Trigonal Na2Sc2TiSn3O12 from first principles

Na2Sc2TiSn3O12 was built from NaScPb2O6 (R3) by replacing Pb by Ti, then replacing 75% of the Ti by Sn in an ordered pattern.

VASP relaxed the cell in r2SCAN, with PBE PAW potentials (O, Na_pv, Sc_sv, Ti_sv, Sn_d), a 520 eV cutoff, Gaussian smearing of 0.02 eV. That geometry also served for the hybrid HSE06 (VASP). A copy was also relaxed with PBEsol (VASP).

Computing times, on virtual CPUs of a shared AMD EPYC server
Method | k-points | One run
r2SCAN (VASP) | 4×4×4 | 4 min on 4 CPUs
PBEsol (VASP) | 4×4×4 | 3.4 min on 2 CPUs
mBJ (VASP) | 4×4×4 | 38 min on 2 CPUs
HSE06 (VASP) | 3×3×3 | 22 min on 16 CPUs
One run is the wall time to compute the 20-atom cell from scratch, at fixed geometry with those k-points, plus any analysis of its bands, orbitals and charges, which differs between methods.

Trigonal, R3 (No. 146, hexagonal axes), with a = 5.367 Å, c = 28.332 Å
O 9b (0.6415, 0.0139, 0.2706), 9b (0.3112, 0.3471, 0.1063), 9b (0.3225, 0.0774, 0.1924), 9b (0.4096, 0.0279, 0.0254)
Na 3a (0, 0, 0.0004), 3a (0, 0, 0.5073)
Sc 3a (0, 0, 0.2472), 3a (0, 0, 0.7460)
Sn 3a (0, 0, 0.3929), 3a (0, 0, 0.1417), 3a (0, 0, 0.6406)
Ti 3a (0, 0, 0.8911)

Na has 6 O at 2.24 to 2.54 Å; Sc has 6 O at 2.07 to 2.20 Å; Ti has 6 O at 1.89 to 2.11 Å.

At 0 K, the machine-learned potential MACE-MPA-0 finds no imaginary vibration in a supercell of 80 atoms.

Band gap (eV): r2SCAN gives 3.58, HSE06 gives 4.63, PBEsol gives 2.89
Formation energy (eV/atom): r2SCAN gives −2.600, PBEsol gives −2.428
Volume per atom (Å³): r2SCAN gives 11.78, PBEsol gives 11.78
Harmonic-mean electron mass (m_e): r2SCAN gives 0.732, PBEsol gives 0.564

In r2SCAN the gap is indirect; the valence edge is mainly O p; the conduction edge is mainly Sn s and Ti d.